Relaxed structures: SeO2

Biaxial strain was applied to SeO2 in the (100) plane. Positive strain is tensile. The atoms and the rest of the lattice relaxed, so that the only stress is the imposed one.

SeO2 (Pmc21), -1.5% biaxial strain in the (100) plane, relaxed in HSE06+D3 (VASP) (doubtful: two programs disagree under rev-vdW-DF2):
{"group": "Pmc2_1", "cell": {"a": 5.078, "b": 4.435, "c": 7.685}, "sites": [["O", "2a", 0, 0.238, 0.7013], ["O", "2b", 0.5, 0.3812, 0.4075], ["O", "4c", 0.2504, 0.1658, 0.0315], ["Se", "2a", 0, 0.1129, 0.5027], ["Se", "2b", 0.5, 0.2581, 0.8758]]}

SeO2 (Pmc21), -1.5% biaxial strain in the (100) plane, relaxed in rev-vdW-DF2 (VASP) (doubtful: it relaxed to a cell whose proportions differ from the given one's by over 8%):
{"group": "Pmc2_1", "cell": {"a": 5.159, "b": 4.464, "c": 7.214}, "sites": [["O", "2a", 0, 0.2737, 0.702], ["O", "2b", 0.5, 0.3815, 0.4145], ["O", "4c", 0.2513, 0.1501, 0.0385], ["Se", "2a", 0, 0.1291, 0.4896], ["Se", "2b", 0.5, 0.2561, 0.8673]]}

SeO2 (Pmc21), -1.5% biaxial strain in the (100) plane, relaxed in r2SCAN+D3(BJ) (VASP) (doubtful: two programs disagree under rev-vdW-DF2):
{"group": "Pmc2_1", "cell": {"a": 5.097, "b": 4.417, "c": 7.265}, "sites": [["O", "2a", 0, 0.2701, 0.7008], ["O", "2b", 0.5, 0.3829, 0.4145], ["O", "4c", 0.2505, 0.1518, 0.0362], ["Se", "2a", 0, 0.1279, 0.4924], ["Se", "2b", 0.5, 0.2546, 0.8703]]}

SeO2 (Pmc21), -0.75% biaxial strain in the (100) plane, relaxed in HSE06+D3 (VASP) (doubtful: two programs disagree under rev-vdW-DF2):
{"group": "Pmc2_1", "cell": {"a": 5.073, "b": 4.469, "c": 7.744}, "sites": [["O", "2a", 0, 0.2344, 0.7005], ["O", "2b", 0.5, 0.3834, 0.4076], ["O", "4c", 0.2504, 0.1661, 0.0311], ["Se", "2a", 0, 0.111, 0.5034], ["Se", "2b", 0.5, 0.2587, 0.8766]]}

SeO2 (Pmc21), -0.75% biaxial strain in the (100) plane, relaxed in rev-vdW-DF2 (VASP) (doubtful: it relaxed to a cell whose proportions differ from the given one's by over 8%):
{"group": "Pmc2_1", "cell": {"a": 5.152, "b": 4.498, "c": 7.269}, "sites": [["O", "2a", 0, 0.2705, 0.7014], ["O", "2b", 0.5, 0.3838, 0.4147], ["O", "4c", 0.2514, 0.15, 0.038], ["Se", "2a", 0, 0.1277, 0.4904], ["Se", "2b", 0.5, 0.2566, 0.868]]}

SeO2 (Pmc21), -0.75% biaxial strain in the (100) plane, relaxed in r2SCAN+D3(BJ) (VASP) (doubtful: two programs disagree under rev-vdW-DF2):
{"group": "Pmc2_1", "cell": {"a": 5.091, "b": 4.451, "c": 7.32}, "sites": [["O", "2a", 0, 0.267, 0.7002], ["O", "2b", 0.5, 0.3855, 0.4147], ["O", "4c", 0.2506, 0.1515, 0.0357], ["Se", "2a", 0, 0.1267, 0.4932], ["Se", "2b", 0.5, 0.2548, 0.871]]}

SeO2 (Pmc21), +0.75% biaxial strain in the (100) plane, relaxed in HSE06+D3 (VASP) (doubtful: two programs disagree under rev-vdW-DF2):
{"group": "Pmc2_1", "cell": {"a": 5.068, "b": 4.536, "c": 7.861}, "sites": [["O", "2a", 0, 0.2272, 0.699], ["O", "2b", 0.5, 0.3876, 0.4081], ["O", "4c", 0.2505, 0.167, 0.0303], ["Se", "2a", 0, 0.1068, 0.5047], ["Se", "2b", 0.5, 0.2598, 0.8781]]}

SeO2 (Pmc21), +0.75% biaxial strain in the (100) plane, relaxed in rev-vdW-DF2 (VASP) (doubtful: it relaxed to a cell whose proportions differ from the given one's by over 8%):
{"group": "Pmc2_1", "cell": {"a": 5.141, "b": 4.566, "c": 7.378}, "sites": [["O", "2a", 0, 0.2633, 0.7002], ["O", "2b", 0.5, 0.3881, 0.4149], ["O", "4c", 0.2516, 0.1505, 0.0369], ["Se", "2a", 0, 0.1242, 0.4921], ["Se", "2b", 0.5, 0.2577, 0.8693]]}

SeO2 (Pmc21), +0.75% biaxial strain in the (100) plane, relaxed in r2SCAN+D3(BJ) (VASP) (doubtful: two programs disagree under rev-vdW-DF2):
{"group": "Pmc2_1", "cell": {"a": 5.08, "b": 4.518, "c": 7.431}, "sites": [["O", "2a", 0, 0.2605, 0.6989], ["O", "2b", 0.5, 0.3904, 0.4151], ["O", "4c", 0.2507, 0.1512, 0.0346], ["Se", "2a", 0, 0.124, 0.4947], ["Se", "2b", 0.5, 0.2553, 0.8724]]}

SeO2 (Pmc21), +1.5% biaxial strain in the (100) plane, relaxed in HSE06+D3 (VASP) (doubtful: two programs disagree under rev-vdW-DF2):
{"group": "Pmc2_1", "cell": {"a": 5.065, "b": 4.57, "c": 7.919}, "sites": [["O", "2a", 0, 0.2239, 0.6982], ["O", "2b", 0.5, 0.39, 0.4083], ["O", "4c", 0.2505, 0.1673, 0.0299], ["Se", "2a", 0, 0.105, 0.5053], ["Se", "2b", 0.5, 0.2601, 0.8788]]}

SeO2 (Pmc21), +1.5% biaxial strain in the (100) plane, relaxed in rev-vdW-DF2 (VASP) (doubtful: it relaxed to a cell whose proportions differ from the given one's by over 8%):
{"group": "Pmc2_1", "cell": {"a": 5.136, "b": 4.6, "c": 7.433}, "sites": [["O", "2a", 0, 0.2597, 0.6996], ["O", "2b", 0.5, 0.3902, 0.415], ["O", "4c", 0.2517, 0.1507, 0.0364], ["Se", "2a", 0, 0.1224, 0.4929], ["Se", "2b", 0.5, 0.2582, 0.87]]}

SeO2 (Pmc21), +1.5% biaxial strain in the (100) plane, relaxed in r2SCAN+D3(BJ) (VASP) (doubtful: two programs disagree under rev-vdW-DF2):
{"group": "Pmc2_1", "cell": {"a": 5.076, "b": 4.551, "c": 7.486}, "sites": [["O", "2a", 0, 0.2572, 0.6983], ["O", "2b", 0.5, 0.3929, 0.4153], ["O", "4c", 0.2508, 0.1511, 0.0341], ["Se", "2a", 0, 0.1225, 0.4954], ["Se", "2b", 0.5, 0.2554, 0.8731]]}

SeO2 (Pmc21), +1.5% biaxial strain in the (100) plane, other dimensions held, relaxed in HSE06+D3 (VASP) (doubtful: two programs disagree under rev-vdW-DF2):
{"group": "Pmc2_1", "cell": {"a": 5.071, "b": 4.57, "c": 7.919}, "sites": [["O", "2a", 0, 0.2237, 0.6981], ["O", "2b", 0.5, 0.3901, 0.4082], ["O", "4c", 0.2505, 0.1674, 0.0299], ["Se", "2a", 0, 0.1047, 0.5053], ["Se", "2b", 0.5, 0.26, 0.8789]]}

SeO2 (Pmc21), +1.5% biaxial strain in the (100) plane, other dimensions held, relaxed in rev-vdW-DF2 (VASP) (doubtful: it relaxed to a cell whose proportions differ from the given one's by over 8%):
{"group": "Pmc2_1", "cell": {"a": 5.146, "b": 4.6, "c": 7.433}, "sites": [["O", "2a", 0, 0.2595, 0.6995], ["O", "2b", 0.5, 0.3905, 0.4149], ["O", "4c", 0.2517, 0.1507, 0.0364], ["Se", "2a", 0, 0.1221, 0.4929], ["Se", "2b", 0.5, 0.258, 0.8702]]}

SeO2 (Pmc21), +1.5% biaxial strain in the (100) plane, other dimensions held, relaxed in r2SCAN+D3(BJ) (VASP) (doubtful: two programs disagree under rev-vdW-DF2):
{"group": "Pmc2_1", "cell": {"a": 5.085, "b": 4.551, "c": 7.486}, "sites": [["O", "2a", 0, 0.2566, 0.6984], ["O", "2b", 0.5, 0.393, 0.4153], ["O", "4c", 0.2509, 0.1512, 0.0341], ["Se", "2a", 0, 0.1221, 0.4955], ["Se", "2b", 0.5, 0.2553, 0.8731]]}
